Relaxed structures: MgGaAlO4

Biaxial strain was applied to MgGaAlO4 in the (001) plane. Positive strain is tensile. The atoms and the rest of the lattice relaxed, so that the only stress is the imposed one.

MgGaAlO4 (Imma), -2% biaxial strain in the (001) plane, relaxed in PBE (VASP):
{"group": "Imma", "cell": {"a": 5.716, "b": 5.794, "c": 8.522}, "sites": [["Al", "4d", 0.25, 0.25, 0.75], ["Ga", "4a", 0, 0, 0], ["Mg", "4e", 0, 0.25, 0.3746], ["O", "8h", 0, 0.0263, 0.7601], ["O", "8i", 0.2357, 0.25, 0.9791]]}

MgGaAlO4 (Imma), -1% biaxial strain in the (001) plane, relaxed in PBE (VASP):
{"group": "Imma", "cell": {"a": 5.774, "b": 5.853, "c": 8.428}, "sites": [["Al", "4d", 0.25, 0.25, 0.75], ["Ga", "4a", 0, 0, 0], ["Mg", "4e", 0, 0.25, 0.3746], ["O", "8h", 0, 0.0281, 0.7588], ["O", "8i", 0.2337, 0.25, 0.9806]]}

MgGaAlO4 (Imma), +1% biaxial strain in the (001) plane, relaxed in PBE (VASP):
{"group": "Imma", "cell": {"a": 5.89, "b": 5.972, "c": 8.236}, "sites": [["Al", "4c", 0.25, 0.25, 0.25], ["Ga", "4a", 0, 0, 0], ["Mg", "4e", 0, 0.25, 0.6253], ["O", "8h", 0, 0.0315, 0.2441], ["O", "8i", 0.2297, 0.25, 0.0162]]}

MgGaAlO4 (Imma), +2% biaxial strain in the (001) plane, relaxed in PBE (VASP):
{"group": "Imma", "cell": {"a": 5.949, "b": 6.031, "c": 8.14}, "sites": [["Al", "4c", 0.25, 0.25, 0.25], ["Ga", "4a", 0, 0, 0], ["Mg", "4e", 0, 0.25, 0.6252], ["O", "8h", 0, 0.0331, 0.2456], ["O", "8i", 0.2278, 0.25, 0.0146]]}

MgGaAlO4 (Imma), +2% biaxial strain in the (001) plane, other dimensions held, relaxed in PBE (VASP):
{"group": "Imma", "cell": {"a": 5.949, "b": 6.031, "c": 8.333}, "sites": [["Al", "4c", 0.25, 0.25, 0.25], ["Ga", "4a", 0, 0, 0], ["Mg", "4e", 0, 0.25, 0.6248], ["O", "8h", 0, 0.0319, 0.2434], ["O", "8i", 0.2291, 0.25, 0.017]]}
